Relaxed structures: MgZnGe2O6

In MgZnGe2O6, a fraction x of the Ge atoms was replaced by Sn. Every composition used one cell of 10 atoms with 2 of these sites, and the atoms and the lattice relaxed.

MgZnSnGeO6 (R3), relaxed in PBEsol (VASP):
{"group": "R3", "cell": {"a": 5.137, "c": 13.875}, "sites": [["Ge", "3a", 0, 0, 0.847], ["Mg", "3a", 0, 0, 0.3571], ["O", "9b", 0.0403, 0.7029, 0.9155], ["O", "9b", 0.0463, 0.3719, 0.4229], ["Sn", "3a", 0, 0, 0.1474], ["Zn", "3a", 0, 0, 0.6335]]}

MgZnSnGeO6 (R3), relaxed in LDA (CP2K):
{"group": "R3", "cell": {"a": 5.088, "c": 13.735}, "sites": [["Ge", "3a", 0, 0, 0.8473], ["Mg", "3a", 0, 0, 0.3586], ["O", "9b", 0.0394, 0.7027, 0.915], ["O", "9b", 0.0449, 0.3753, 0.4229], ["Sn", "3a", 0, 0, 0.1472], ["Zn", "3a", 0, 0, 0.633]]}
